Relaxed structures: FeNi3B4

One point defect at a time was put into FeNi3B4: Fe vacancy; O interstitial. The perfect cell has 32 atoms. Its lattice was held, and the atoms relaxed.

A neutral Fe vacancy in FeNi3B4 (Pm), 32-atom cell, spin-polarized, relaxed in PBEsol:
31
Lattice="0 -5.9296 0 2.1438 -2.9648 5.3786 -5.6655 0 5.3813" pbc="T T T"
B 0.071 -5.93 1.535
B 0.071 -2.965 1.517
Ni -1.827 -5.93 2.347
Ni -1.846 -2.965 2.291
Ni 0.115 -4.47 3.122
Ni 0.115 -1.459 3.122
B -1.816 -4.46 3.884
B -1.816 -1.469 3.884
B -2.773 -5.93 4.244
B 1.219 -5.93 4.188
B -2.798 -2.965 4.234
B 1.109 -2.965 4.248
Fe -4.701 -5.93 5.022
Fe -4.714 -2.965 5.013
Fe -0.85 -2.965 4.989
Ni 1.114 -7.388 5.736
Ni 1.114 -4.471 5.736
Ni -2.7 -4.464 5.761
Ni -2.7 -1.466 5.761
B -0.772 -7.4 6.508
B -4.683 -4.452 6.507
B -0.772 -4.459 6.508
B -4.683 -1.478 6.507
B -1.658 -5.93 6.875
B -1.673 -2.965 6.907
Ni -3.604 -5.93 7.649
Ni -3.618 -2.965 7.674
Ni -1.67 -7.414 8.447
Ni -1.67 -4.445 8.447
B -3.559 -7.425 9.254
B -3.559 -4.434 9.254

A neutral O interstitial in FeNi3B4 (Pm), 32-atom cell, spin-polarized, relaxed in PBEsol:
33
Lattice="0 -5.9296 0 2.1438 -2.9648 5.3786 -5.6655 0 5.3813" pbc="T T T"
B 0.148 -5.897 1.502
B 0.148 -2.998 1.502
Ni -1.841 -5.891 2.337
Ni -1.841 -3.003 2.337
Ni 0.118 -4.447 2.969
Ni 0.14 -1.482 2.961
B -1.838 -4.447 3.836
B -1.869 -1.482 3.756
B 1.127 -5.956 4.173
B -2.822 -5.9 4.221
B -2.822 -2.994 4.221
B 1.127 -2.939 4.173
Fe -0.839 -6.122 4.843
Fe -0.839 -2.772 4.843
Fe -4.72 -5.847 4.931
Fe -4.72 -3.047 4.931
O -0.238 -4.447 5.493
Ni -2.782 -1.482 5.734
Ni 1.154 -7.412 5.763
Ni -2.786 -4.447 5.774
Ni 1.51 -4.447 5.92
B -0.745 -7.412 6.467
B -4.646 -4.447 6.456
B -4.523 -1.482 6.537
B -0.938 -4.447 6.672
B -1.71 -5.99 6.872
B -1.71 -2.904 6.872
Ni -3.577 -5.907 7.678
Ni -3.577 -2.988 7.678
Ni -1.675 -7.412 8.397
Ni -1.681 -4.447 8.506
B -3.573 -7.412 9.202
B -3.621 -4.447 9.309
